Relaxed structures: HgZn5S3Te3

One point defect at a time was put into HgZn5S3Te3: Zn-on-Te antisite (site 2 of 3); Te interstitial. The perfect cell has 36 atoms. Its lattice was held, and the atoms relaxed.

HgZn5S3Te3 (P3m1), relaxed in r2SCAN (VASP):
{"group": "P3m1", "cell": {"a": 4.106, "c": 20.51}, "sites": [["Hg", "1a", 0, 0, 0.1581], ["S", "1a", 0, 0, 0.0354], ["S", "1a", 0, 0, 0.3877], ["S", "1b", "1/3", "2/3", 0.5335], ["Te", "1a", 0, 0, 0.6973], ["Te", "1b", "1/3", "2/3", 0.2277], ["Te", "1b", "1/3", "2/3", 0.8749], ["Zn", "1a", 0, 0, 0.5019], ["Zn", "1a", 0, 0, 0.8251], ["Zn", "1b", "1/3", "2/3", 0.0043], ["Zn", "1b", "1/3", "2/3", 0.3572], ["Zn", "1b", "1/3", "2/3", 0.647]]}

HgZn5S3Te3 (P3m1), relaxed in PBEsol (VASP):
{"group": "P3m1", "cell": {"a": 4.075, "c": 20.383}, "sites": [["Hg", "1a", 0, 0, 0.1577], ["S", "1a", 0, 0, 0.0354], ["S", "1a", 0, 0, 0.3872], ["S", "1b", "1/3", "2/3", 0.5332], ["Te", "1a", 0, 0, 0.6975], ["Te", "1b", "1/3", "2/3", 0.2277], ["Te", "1b", "1/3", "2/3", 0.8753], ["Zn", "1a", 0, 0, 0.5019], ["Zn", "1a", 0, 0, 0.8252], ["Zn", "1b", "1/3", "2/3", 0.0046], ["Zn", "1b", "1/3", "2/3", 0.3575], ["Zn", "1b", "1/3", "2/3", 0.6468]]}

A neutral Zn-on-Te antisite (site 2 of 3) in HgZn5S3Te3 (P3m1), 36-atom cell, spin-polarized, relaxed in r2SCAN (VASP):
{"group": "P31m", "cell": {"a": 7.112, "c": 20.51}, "sites": [["Hg", "1a", 0, 0, 0.1562], ["Hg", "2b", "1/3", "2/3", 0.1588], ["S", "1a", 0, 0, 0.0347], ["S", "1a", 0, 0, 0.386], ["S", "2b", "1/3", "2/3", 0.0367], ["S", "2b", "1/3", "2/3", 0.3868], ["S", "3c", 0, 0.668, 0.5319], ["Te", "2b", "1/3", "2/3", 0.6966], ["Te", "3c", 0, 0.6668, 0.8764], ["Te", "3c", 0, 0.6687, 0.2274], ["Zn", "1a", 0, 0, 0.4997], ["Zn", "1a", 0, 0, 0.7098], ["Zn", "1a", 0, 0, 0.8253], ["Zn", "2b", "1/3", "2/3", 0.5009], ["Zn", "2b", "1/3", "2/3", 0.8267], ["Zn", "3c", 0, 0.6636, 0.0048], ["Zn", "3c", 0, 0.6668, 0.3559], ["Zn", "3c", 0, 0.6938, 0.6453]]}

A neutral Zn-on-Te antisite (site 2 of 3) in HgZn5S3Te3 (P3m1), 36-atom cell, spin-polarized, relaxed in PBEsol (VASP):
{"group": "P31m", "cell": {"a": 7.059, "c": 20.383}, "sites": [["Hg", "1a", 0, 0, 0.1539], ["Hg", "2b", "1/3", "2/3", 0.1588], ["S", "1a", 0, 0, 0.033], ["S", "1a", 0, 0, 0.3861], ["S", "2b", "1/3", "2/3", 0.037], ["S", "2b", "1/3", "2/3", 0.3868], ["S", "3c", 0, 0.6681, 0.5314], ["Te", "2b", "1/3", "2/3", 0.6954], ["Te", "3c", 0, 0.6644, 0.876], ["Te", "3c", 0, 0.6709, 0.2278], ["Zn", "1a", 0, 0, 0.5006], ["Zn", "1a", 0, 0, 0.7123], ["Zn", "1a", 0, 0, 0.8277], ["Zn", "2b", "1/3", "2/3", 0.5017], ["Zn", "2b", "1/3", "2/3", 0.8245], ["Zn", "3c", 0, 0.6623, 0.0044], ["Zn", "3c", 0, 0.6667, 0.3581], ["Zn", "3c", 0, 0.6993, 0.645]]}

A neutral Te interstitial in HgZn5S3Te3 (P3m1), 36-atom cell, relaxed in r2SCAN (VASP):
37
Lattice="6.1594 -3.5561 0 0 -7.1122 0 0 0 -20.5099" pbc="T T T"
Zn 0.046 -2.494 -20.335
Zn 4.079 -2.483 -20.342
Te 1.995 -5.962 -17.998
Te 6.116 -5.97 -17.74
Te 4.045 -2.422 -17.744
Zn 3.994 -7.121 -16.884
Zn 0 -0.003 -16.866
Zn 1.997 -3.667 -16.842
Te 6.1 -10.587 -14.275
Te 3.971 -7.039 -14.285
Te 1.951 -3.549 -14.256
Zn 6.052 -5.859 -13.351
Zn 4.005 -2.313 -13.348
Zn 1.959 -5.877 -13.167
S 3.954 -9.379 -11.042
S 6.024 -5.805 -11.044
S 1.919 -5.826 -10.854
Zn 4.011 -7.022 -10.375
Zn 5.958 -3.473 -10.41
Zn 1.911 -3.389 -10.409
S 4.385 -7.19 -8.127
S 5.765 -3.456 -8.09
S 1.843 -3.215 -8.081
Zn 6.054 -5.658 -7.36
Zn 1.173 -5.375 -7.439
Zn 3.849 -2.238 -7.336
Te 2.811 -6.48 -5.873
Te 0.042 -2.772 -4.747
Te 4.419 -2.691 -4.739
Te 1.964 -6.118 -3.264
Hg 2.264 -3.29 -3.155
Hg 4.314 -7.712 -2.951
Hg 5.931 -4.371 -2.906
S 2.07 -3.54 -0.571
S 6.053 -3.728 -0.477
S 4.231 -7.276 -0.446
Zn 2.092 -6.011 -0.162

A neutral Te interstitial in HgZn5S3Te3 (P3m1), 36-atom cell, relaxed in PBEsol (VASP):
37
Lattice="6.1129 -3.5293 0 0 -7.0585 0 0 0 -20.3825" pbc="T T T"
Zn 0.067 -2.508 -20.216
Zn 4.068 -2.508 -20.219
Te 1.979 -5.927 -17.939
Te 6.073 -5.942 -17.634
Te 4.017 -2.42 -17.635
Zn 3.95 -7.071 -16.791
Zn 0.017 -0.013 -16.771
Zn 1.984 -3.667 -16.74
Te 6.053 -10.492 -14.192
Te 3.932 -6.965 -14.206
Te 1.931 -3.513 -14.169
Zn 3.969 -9.334 -13.267
Zn 6 -5.802 -13.261
Zn 1.938 -5.819 -13.069
S 3.92 -9.273 -10.967
S 5.97 -5.728 -10.96
S 1.899 -5.749 -10.771
Zn 5.913 -10.462 -10.329
Zn 3.967 -6.939 -10.313
Zn 1.891 -3.334 -10.338
S 4.356 -7.066 -8.061
S 5.722 -3.353 -8.017
S 1.839 -3.146 -8.02
Zn 6.04 -5.534 -7.305
Zn 1.173 -5.271 -7.328
Zn 3.808 -9.21 -7.244
Te 2.827 -6.458 -5.831
Te 6.097 -6.39 -4.774
Te 4.4 -2.747 -4.702
Te 1.931 -6.094 -3.216
Hg 2.196 -3.242 -3.147
Hg 4.228 -7.735 -2.915
Hg 5.93 -4.433 -2.908
S 2.072 -3.542 -0.59
S 6.021 -3.745 -0.494
S 4.219 -7.26 -0.443
Zn 2.087 -6.005 -0.23
